Relaxed structures: Cs6CdZnBr10

One point defect at a time was put into Cs6CdZnBr10: Br vacancy (next to 8 Br and 6 Cs); Cs interstitial. The perfect cell has 36 atoms. Its lattice was held, and the atoms relaxed.

A neutral Br vacancy (next to 8 Br and 6 Cs) in Cs6CdZnBr10 (I-42m), 36-atom cell, spin-polarized, relaxed in PBE (VASP):
{"group": "P-4", "cell": {"a": 9.889, "c": 15.793}, "sites": [["Br", "1a", 0, 0, 0], ["Br", "1c", 0.5, 0.5, 0], ["Br", "1d", 0.5, 0.5, 0.5], ["Br", "4h", 0.1184, 0.3131, 0.3621], ["Br", "4h", 0.1253, 0.3461, 0.6527], ["Br", "4h", 0.1471, 0.631, 0.8397], ["Br", "4h", 0.1595, 0.6416, 0.1495], ["Cd", "2g", 0, 0.5, 0.2573], ["Cs", "2e", 0, 0, 0.2318], ["Cs", "2f", 0.5, 0.5, 0.2342], ["Cs", "4h", 0.161, 0.3399, 0.0033], ["Cs", "4h", 0.173, 0.6366, 0.499], ["Zn", "2g", 0, 0.5, 0.7461]]}

A neutral Cs interstitial in Cs6CdZnBr10 (I-42m), 36-atom cell, spin-polarized, relaxed in PBE (VASP):
37
Lattice="0 9.8888 0 9.8888 0 0 0 0 -15.793" pbc="T T T"
Cs 0.193 5.063 -15.733
Br 6.625 3.65 -14.513
Br 1.495 1.639 -14.357
Br 3.763 6.299 -14.232
Br 8.643 8.375 -14.246
Br 5.18 0.188 -12.386
Cs 1.961 8.558 -12.184
Br 0.38 5.023 -12.109
Cs 8.446 1.652 -12.018
Cs 3.684 3.325 -11.985
Cs 6.814 6.538 -11.919
Br 8.92 8.489 -9.726
Br 6.758 3.506 -9.598
Br 4.266 7.438 -9.636
Br 1.197 1.721 -9.208
Cs 1.342 5.897 -8.95
Cd 4.824 4.977 -8.152
Zn 9.876 9.876 -7.983
Cs 4.651 0.534 -7.7
Cs 9.062 3.937 -6.822
Br 1.459 8.622 -6.47
Br 8.115 0.72 -6.449
Br 2.959 3.677 -6.202
Br 6.364 6.065 -6.089
Br 4.919 0.012 -3.99
Cs 3.339 6.54 -4.025
Cs 8.295 8.088 -3.909
Cs 1.673 1.535 -3.729
Cs 6.327 3.302 -3.692
Br 9.787 4.799 -3.544
Br 8.398 1.217 -1.74
Br 6.237 6.446 -1.544
Br 1.673 8.392 -1.521
Br 3.585 3.59 -1.367
Cs 5.1 9.833 -0.168
Cd 0.103 0.014 -0.067
Zn 5.059 4.986 -0.007
